Relaxed structures: Cu2InAl3

Films of Cu2InAl3 with (110) faces were cut to different thicknesses. Each has the bulk's composition, and bare surfaces. Indices refer to the conventional cell of the ordered crystal (Fmm2). On the tetragonal axes of the simpler crystal in which Al and In aren't told apart, (110) is of the type {112}. The in-plane lattice was held at the bulk's, and all atoms relaxed.

Cu2InAl3 (Fmm2), relaxed in PBE (GPAW):
{"group": "Fmm2", "cell": {"a": 4.977, "b": 8.918, "c": 8.815}, "sites": [["Al", "4a", 0, 0, 0.6688], ["Al", "8c", 0, 0.1602, 0.9979], ["Cu", "8b", 0.25, 0.25, 0.2419], ["In", "4a", 0, 0, 0.3516]]}

The (110) surface of Cu2InAl3 (Fmm2), 4.3 Å film, relaxed in PBE (GPAW):
12
Lattice="5.1071 0 0 0 8.8141 0 0 0 16.5661" pbc="T T F"
In 0.928 1.495 6.347
Cu 3.509 2.322 7.019
Al 2.517 4.56 7.085
Cu 3.99 6.507 7.408
Al 1.477 7.129 7.367
Al 3.625 0.021 8.246
Al 0.011 4.428 8.32
Cu 4.753 2.1 9.158
Al 2.159 2.722 9.2
Al 1.119 0.153 9.481
Cu 0.127 6.729 9.547
In 2.708 5.902 10.219

The (110) surface of Cu2InAl3 (Fmm2), 6.5 Å film, relaxed in PBE (GPAW):
18
Lattice="5.1071 0 0 0 8.8141 0 0 0 18.7388" pbc="T T F"
Al 2.409 4.45 6.744
In 1.163 1.319 6.931
Al 1.192 7.111 7.099
Cu 3.724 6.652 7.179
Cu 3.677 2.333 7.252
Al 5.03 4.467 7.867
Al 3.638 0.077 8.616
Cu 4.977 2.264 9.369
Al 2.424 2.905 9.369
In 2.424 5.742 9.369
Cu 4.977 6.786 9.369
Al 1.21 0.077 10.123
Al 4.924 4.467 10.872
Cu 1.171 2.333 11.487
Cu 1.124 6.652 11.56
Al 3.655 7.111 11.64
In 3.685 1.319 11.808
Al 2.439 4.45 11.995

The (110) surface of Cu2InAl3 (Fmm2), 8.7 Å film, relaxed in PBE (GPAW):
24
Lattice="5.1071 0 0 0 8.8141 0 0 0 20.9115" pbc="T T F"
Al 2.429 4.476 6.829
In 1.122 1.306 6.854
Al 1.195 7.025 7.114
Cu 3.644 2.319 7.241
Cu 3.709 6.634 7.256
Al 5.03 4.451 7.756
Al 3.613 0.072 8.572
Cu 4.995 2.314 9.306
Al 2.361 2.898 9.325
Cu 4.992 6.768 9.369
In 2.443 5.731 9.528
Al 1.146 0.076 10.104
Al 4.914 4.483 10.808
In 3.617 1.324 11.383
Cu 1.067 2.361 11.542
Cu 1.065 6.721 11.606
Al 3.699 7.306 11.587
Al 2.447 4.479 12.34
Al 1.03 0.044 13.156
Cu 2.35 2.227 13.655
Cu 2.416 6.726 13.67
Al 4.864 2.618 13.798
Al 3.63 0.069 14.082
In 4.937 5.713 14.057
